Relaxed structures: Ti3Ru2Al3

In Ti3Ru2Al3, every Ti atom was replaced by Ni, Nb, Ta or W. Each began in the structure of Ti3Ru2Al3, and the atoms and the lattice relaxed within its symmetry.

Ti3Ru2Al3 (Pmm2), spin-polarized, relaxed in revTPSS (VASP):
{"group": "Pmm2", "cell": {"a": 3.145, "b": 4.306, "c": 8.666}, "sites": [["Al", "1b", 0, 0.5, 0.246], ["Al", "1c", 0.5, 0, 0.2369], ["Al", "1c", 0.5, 0, 0.7625], ["Ru", "1a", 0, 0, 0.0074], ["Ru", "1b", 0, 0.5, 0.7524], ["Ti", "1a", 0, 0, 0.4999], ["Ti", "1d", 0.5, 0.5, 0.5073], ["Ti", "1d", 0.5, 0.5, 0.9877]]}

Ni3Ru2Al3 (Pmm2), relaxed in revTPSS (VASP):
{"group": "Pmm2", "cell": {"a": 3.827, "b": 3.854, "c": 6.649}, "sites": [["Al", "1b", 0, 0.5, 0.2607], ["Al", "1c", 0.5, 0, 0.2541], ["Al", "1c", 0.5, 0, 0.7391], ["Ni", "1a", 0, 0, 0.4784], ["Ni", "1d", 0.5, 0.5, 0.0141], ["Ni", "1d", 0.5, 0.5, 0.5], ["Ru", "1a", 0, 0, 0.0044], ["Ru", "1b", 0, 0.5, 0.7492]]}

Nb3Ru2Al3 (Pmm2), relaxed in revTPSS (VASP):
{"group": "Pmm2", "cell": {"a": 3.276, "b": 4.362, "c": 8.717}, "sites": [["Al", "1b", 0, 0.5, 0.2467], ["Al", "1c", 0.5, 0, 0.2391], ["Al", "1c", 0.5, 0, 0.7575], ["Nb", "1a", 0, 0, 0.4996], ["Nb", "1d", 0.5, 0.5, 0.4987], ["Nb", "1d", 0.5, 0.5, 0.9898], ["Ru", "1a", 0, 0, 0.0077], ["Ru", "1b", 0, 0.5, 0.7609]]}

Ta3Ru2Al3 (Pmm2), relaxed in revTPSS (VASP):
{"group": "Pmm2", "cell": {"a": 3.164, "b": 4.438, "c": 8.8}, "sites": [["Al", "1b", 0, 0.5, 0.2495], ["Al", "1c", 0.5, 0, 0.2373], ["Al", "1c", 0.5, 0, 0.7576], ["Ru", "1a", 0, 0, 0.0051], ["Ru", "1b", 0, 0.5, 0.7588], ["Ta", "1a", 0, 0, 0.4982], ["Ta", "1d", 0.5, 0.5, 0.5033], ["Ta", "1d", 0.5, 0.5, 0.9902]]}

W3Ru2Al3 (Pmm2), held on the lattice of Ti3Ru2Al3, relaxed in PBE (VASP):
{"group": "Pmm2", "cell": {"a": 3.176, "b": 4.344, "c": 8.73}, "sites": [["Al", "1b", 0, 0.5, 0.2514], ["Al", "1c", 0.5, 0, 0.2439], ["Al", "1c", 0.5, 0, 0.7536], ["Ru", "1a", 0, 0, 0.0017], ["Ru", "1b", 0, 0.5, 0.7561], ["W", "1a", 0, 0, 0.496], ["W", "1d", 0.5, 0.5, 0.4993], ["W", "1d", 0.5, 0.5, 0.9979]]}
